Computed properties of Mg2Zr2Ga (I4/mmm)

Mg2Zr2Ga was modelled from Mg2Zr2Zn (I4/mmm) by replacing Zn by Ga.

r2SCAN: meta-GGA DFT, gave the structure
PBEsol: plane-wave DFT, relaxed for itself
MACE-MPA-0: machine-learned potential, relaxed for itself

Computing times, on virtual CPUs of a shared AMD EPYC server
Method | k-points | One run
r2SCAN | 13×13×13 | 85 s on 1 CPU
PBEsol | 13×13×13 | 51 s on 1 CPU
r2SCAN+rVV10+SOC | 13×13×13 | 91 s on 2 CPUs
MACE-MPA-0 | n/a | under 1 s on 1 CPU
One run is the wall time to compute the 5-atom cell from scratch, at fixed geometry with those k-points, plus any analysis of its bands, orbitals and charges, which differs between methods.

The density of states is a broadened average over interpolated bands, and can be 20% or more from the value at the Fermi level itself.

The crystal is tetragonal (I4/mmm). Its primitive cell in extended XYZ format, in Å:
5
Lattice="0 -3.0481 0 -3.0481 0 0 1.524 -1.524 -11.289" pbc="T T T"
Mg -1.524 -1.524 -6.87
Mg 0 -3.048 -4.419
Ga 0 0 0
Zr -1.524 -1.524 -1.944
Zr 0 -3.048 -9.345

At 0 K, r2SCAN finds no imaginary vibration at the zone centre.

Property | r2SCAN | PBEsol | MACE-MPA-0
Formation energy (eV/atom) | −0.250 | −0.245 | −0.231
Volume per atom (Å³) | 20.98 | 20.45 | 20.70
Bulk modulus (GPa) | n/a | 70 | 66
Density of states at E_F (states/eV per atom) | 0.61 | 0.62 | n/a
Shear modulus (GPa) | n/a | 35 | 35
Debye temperature from elasticity (K) | n/a | 325 | 327
Highest phonon at Γ (cm⁻¹) | 238 | 235 | 213

It has no band gap in r2SCAN, and the states at the Fermi level are mainly Zr d.